Tetragonal Cs2GaCl5 from first principles

Cs2GaCl5 was modelled from Cs2InCl5 (I4mm) by replacing In by Ga.

Method
The geometry is from r2SCAN (our DFT code, 500 eV cutoff) under symmetry constraints. Single-point runs followed with the hybrid HSE06 (our DFT code). Values from PBEsol (our DFT code) and the machine-learned potential PET-OMAD-S follow a separate relaxation.

Computing times, on virtual CPUs of a shared AMD EPYC server
Method | k-points | One run
r2SCAN (our DFT code) | 5×5×5 | 56 s on 1 CPU
PBEsol (our DFT code) | 5×5×5 | 31 s on 1 CPU
r2SCAN+D4 (our DFT code) | 5×5×5 | 28 s on 1 CPU
DD-r2SCANH (VASP) | 3×3×3 | not given
HSE06 (our DFT code) | 2×2×2 | 31 s on 1 CPU
PET-OMAD-S | n/a | under 1 s on 1 CPU
One run is the wall time to compute the 8-atom cell from scratch, at fixed geometry with those k-points, plus any analysis of its bands, orbitals and charges, which differs between methods. One run of DD-r2SCANH (VASP) leaves out the run for its permittivity. Semilocal runs correct the energies, forces and stresses of HSE06 (our DFT code) for a coarse k-mesh, and a single run's time leaves them out.

The HSE06 k-mesh is coarse, which can put its gap about 0.05 eV off.

Structure
data_Cs2GaCl5
_symmetry_space_group_name_H-M 'I4mm'
_symmetry_Int_Tables_number 107
_cell_length_a 7.555
_cell_length_b 7.555
_cell_length_c 9.736
_cell_angle_alpha 90
_cell_angle_beta 90
_cell_angle_gamma 90
loop_
_atom_site_label
_atom_site_fract_x
_atom_site_fract_y
_atom_site_fract_z
Cl1 0 0 0.0198
Cl2 0.2866 0.2866 0.2416
Ga1 0 0 0.7924
Cs1 0 0.5 0.4971

Ga has 5 Cl at 2.21 to 2.33 Å.

Stability
At 0 K, r2SCAN finds no imaginary vibration at the zone centre.

Properties
Property | r2SCAN | HSE06 | PBEsol | PET-OMAD-S
Band gap (eV) | 4.06 | 4.93 | 3.50 | n/a
Formation energy (eV/atom) | −1.879 | n/a | −1.684 | −1.665
Volume per atom (Å³) | 34.73 | n/a | 33.41 | 33.28
Mean static permittivity | 5.1 | n/a | 5.8 | n/a
Bulk modulus (GPa) | n/a | n/a | 11 | 11
Harmonic-mean electron mass (m_e) | 0.703 | 0.633 | 0.657 | n/a
Long-wavelength refractive index | 1.58 | n/a | 1.64 | n/a

In r2SCAN the gap is direct; the valence edge is mainly Cl p; the conduction edge is mainly Ga s and Cl p. HLE16 in the program VASP disagrees on the harmonic-mean electron mass, giving 1.260 m_e. The hybrid DD-r2SCANH in the program VASP disagrees on the band gap, giving 7.18 eV.